Relaxed structures: AlBN2

In AlBN2, every N atom was replaced by P, As or Sb. Each began in the structure of AlBN2, and the atoms and the lattice relaxed within its symmetry.

AlBP2 (Amm2), unstable to distortion according to a learned potential, relaxed in rev-vdW-DF2 (VASP) (doubtful):
{"group": "Amm2", "cell": {"a": 3.523, "b": 6.861, "c": 6.334}, "sites": [["Al", "2a", 0, 0, 0.9959], ["B", "2b", 0.5, 0, 0.4975], ["P", "2a", 0, 0, 0.6333], ["P", "2b", 0.5, 0, 0.2067]]}

AlBAs2 (Amm2), unstable to distortion according to a learned potential, relaxed in rev-vdW-DF2 (VASP) (doubtful):
{"group": "Amm2", "cell": {"a": 3.708, "b": 7.088, "c": 6.604}, "sites": [["Al", "2a", 0, 0, 0.9972], ["As", "2a", 0, 0, 0.6354], ["As", "2b", 0.5, 0, 0.2035], ["B", "2b", 0.5, 0, 0.4973]]}
